Crystal record: Hf3Ti2Se7Te3 (P3m1)

Hf3Ti2Se7Te3 was modelled from Hf3Zr2Se7Te3 (P3m1; itself made from HfSe2 by substitution) by replacing Zr by Ti.

VASP relaxed the cell in r2SCAN+D3(BJ), with PBE PAW potentials (Ti_sv, Se, Te, Hf_pv), a 450 eV cutoff, Gaussian smearing of 0.1 eV. That geometry also served for the hybrid HSE06+D3(BJ) (VASP). A copy was also relaxed with rev-vdW-DF2 (Quantum ESPRESSO).

Computing times, on virtual CPUs of a shared Intel Xeon server
Method | k-points | One run
r2SCAN+D3(BJ) (VASP) | 9×9×1 | not given
r2SCAN+D3(BJ) (GPAW) | 9×9×1 | 15 min on 8 CPUs
rev-vdW-DF2 (Quantum ESPRESSO) | 9×9×1 | not given
r2SCAN+rVV10 (VASP) | 9×9×1 | not given
SCAN+rVV10 (VASP) | 9×9×1 | not given
HSE06+D3(BJ) (VASP) | 8×8×1 | not given
One run is the wall time to compute the 15-atom cell from scratch, at fixed geometry with those k-points, plus any analysis of its bands, orbitals and charges, which differs between methods. HSE06+D3(BJ) (VASP) takes its exact exchange from every second k-point along each axis.

HSE06+D3(BJ) tends to make a metal's bands too wide and its moments too large, so a GGA is often nearer to measurement. The density of states is a broadened average over interpolated bands, and can be 20% or more from the value at the Fermi level itself.

Property | Method and value
Formation energy (eV/atom) | r2SCAN+D3(BJ) gives −1.277, rev-vdW-DF2 gives −1.105
Volume per atom (Å³) | r2SCAN+D3(BJ) gives 25.44, rev-vdW-DF2 gives 25.20
Density of states within 0.4 eV of E_F (states/eV per atom) | r2SCAN+D3(BJ) gives 0.30, HSE06+D3(BJ) gives 0.20, rev-vdW-DF2 gives 0.35

It has no band gap in r2SCAN+D3(BJ), and the states at the Fermi level are mainly Ti d and Hf d. It has none in HSE06+D3(BJ) either.

The crystal is trigonal (P3m1). Its primitive cell in fractional coordinates:
a, b, c = 3.732, 3.732, 31.629 Å; α, β, γ = 90°, 90°, 120°
Se 0.6667 0.3333 0.1467
Se 0.6667 0.3333 0.356
Se 0.3333 0.6667 0.4547
Se 0.6667 0.3333 0.7513
Se 0.3333 0.6667 0.6569
Se 0.6667 0.3333 0.938
Se 0.3333 0.6667 0.8425
Ti 0 0 0.6141
Ti 0 0 0.7969
Te 0.3333 0.6667 0.0453
Te 0.3333 0.6667 0.2541
Te 0.6667 0.3333 0.5575
Hf 0 0 0.9857
Hf 0 0 0.1947
Hf 0 0 0.4054